Hexagonal NiAuCu3In from first principles

The starting structure is that of Cu2In (P6_3/mmc), with 1/2 of the In replaced by Au and 1/4 of the Cu replaced by Ni in one ordered arrangement.

How was it computed?
VASP relaxed the cell in r2SCAN, with PBE PAW potentials (Ni, Cu, In_d, Au), a 500 eV cutoff, Gaussian smearing of 0.1 eV. That geometry also served for the hybrid HSE06 (VASP) and RPA@r2SCAN (VASP). A copy was also relaxed with PBEsol (Quantum ESPRESSO).

Computing times, on virtual CPUs of a shared Intel Xeon server
Method | k-points | One run
r2SCAN (VASP) | 9×9×7 | not given
r2SCAN (GPAW) | 9×9×7 | 2.9 min on 6 CPUs
PBEsol (Quantum ESPRESSO) | 9×9×7 | not given
LAK (VASP) | 9×9×7 | not given
TM (VASP) | 9×9×7 | not given
HSE06 (VASP) | 8×8×6 | not given
RPA@r2SCAN (VASP) | n/a | not given
One run is the wall time to compute the 6-atom cell from scratch, at fixed geometry with those k-points, plus any analysis of its bands, orbitals and charges, which differs between methods. HSE06 (VASP) takes its exact exchange from every second k-point along each axis. The RPA's time for a cell covers about twenty starts of its program, on the primitive cell and several k-meshes, which count as one run.

A machine-learned potential finds that this structure, once disturbed, distorts and gains at least 71 meV per atom. The properties listed below are for a state with no moment on Ni. The RPA's numerical error is about 5 meV per atom in a crystal with a clear gap and 15 in one without, or at times three times that, so it doesn't resolve smaller differences. Its formation energies count from magnetic elements whose own energies can be 0.1 to 0.2 eV per atom off. HSE06 tends to make a metal's bands too wide and its moments too large, so a GGA is often nearer to measurement. The density of states is a broadened average over interpolated bands, and can be 20% or more from the value at the Fermi level itself.

Where are the atoms?
Hexagonal, P-6m2 (No. 187), with a = 4.328 Å, c = 5.204 Å
Ni 1e (2/3, 1/3, 0)
Cu 2g (0, 0, 1/4), 1d (1/3, 2/3, 1/2)
In 1c (1/3, 2/3, 0)
Au 1f (2/3, 1/3, 1/2)

What is known of its stability?
At 0 K, the machine-learned potential PET-OMat-S finds it unstable against strain. In r2SCAN it is unstable against its elements.

What does the calculation predict?
Property | Method and value
Formation energy (eV/atom) | r2SCAN gives 0.031, PBEsol gives 0.028, RPA@r2SCAN gives −0.012
Volume per atom (Å³) | r2SCAN gives 14.07, PBEsol gives 13.73
Density of states at E_F (states/eV per atom) | r2SCAN gives 0.37, HSE06 gives 0.26, PBEsol gives 0.39

It has no band gap in r2SCAN. It has none in HSE06 either.